Relaxed structures: NaAuPb

Films of NaAuPb with (110) faces were cut to different thicknesses. Each has the bulk's composition, and bare surfaces. Indices refer to the conventional cell of the ordered crystal (Fmmm). On the tetragonal axes of the simpler crystal in which Na and Pb aren't told apart, (110) is of the type {112}. The in-plane lattice was held at the bulk's, and all atoms relaxed.

The (110) surface of NaAuPb (Fmmm), 4.9 Å film, relaxed in PBEsol:
12
Lattice="5.6307 0 0 0 10.5268 0 0 0 17.0438" pbc="T T F"
Na 2.997 5.263 6.582
Pb 4.413 1.804 7.031
Pb 4.413 8.722 7.031
Au 1.763 2.725 7.491
Au 1.763 7.802 7.491
Na 1.436 0 8.271
Na 0.215 5.263 8.772
Au 5.519 2.538 9.553
Au 5.519 7.988 9.553
Pb 2.869 3.459 10.013
Pb 2.869 7.068 10.013
Na 4.285 0 10.461

The (110) surface of NaAuPb (Fmmm), 7.3 Å film, relaxed in PBEsol:
18
Lattice="5.6307 0 0 0 10.5268 0 0 0 19.4862" pbc="T T F"
Na 2.791 5.263 6.1
Pb 4.478 1.844 7.199
Pb 4.478 8.682 7.199
Au 1.676 2.725 7.324
Au 1.676 7.802 7.324
Na 0.099 5.263 8.078
Na 1.59 0 8.642
Au 0.162 2.532 9.743
Pb 2.978 3.637 9.743
Pb 2.978 6.89 9.743
Au 0.162 7.994 9.743
Na 4.366 0 10.844
Na 0.226 5.263 11.408
Au 4.28 2.725 12.162
Au 4.28 7.802 12.162
Pb 1.478 1.844 12.287
Pb 1.478 8.682 12.287
Na 3.164 5.263 13.386

The (110) surface of NaAuPb (Fmmm), 9.8 Å film, relaxed in PBEsol:
24
Lattice="5.6307 0 0 0 10.5268 0 0 0 21.9287" pbc="T T F"
Na 2.849 5.263 6.103
Pb 4.505 2.017 7.075
Pb 4.505 8.509 7.075
Au 1.773 2.834 7.466
Au 1.773 7.693 7.466
Na 1.455 0 8.157
Na 0.115 5.263 8.156
Au 0.063 2.572 9.66
Au 0.063 7.955 9.66
Pb 3.04 3.656 9.905
Pb 3.04 6.871 9.905
Na 4.294 0 10.29
Na 0.336 5.263 11.638
Pb 1.589 1.608 12.023
Pb 1.589 8.919 12.023
Au 4.567 2.692 12.269
Au 4.567 7.835 12.269
Na 4.514 0 13.773
Na 3.174 5.263 13.772
Au 2.856 2.43 14.463
Au 2.856 8.097 14.463
Pb 0.124 3.246 14.854
Pb 0.124 7.281 14.854
Na 1.78 0 15.826
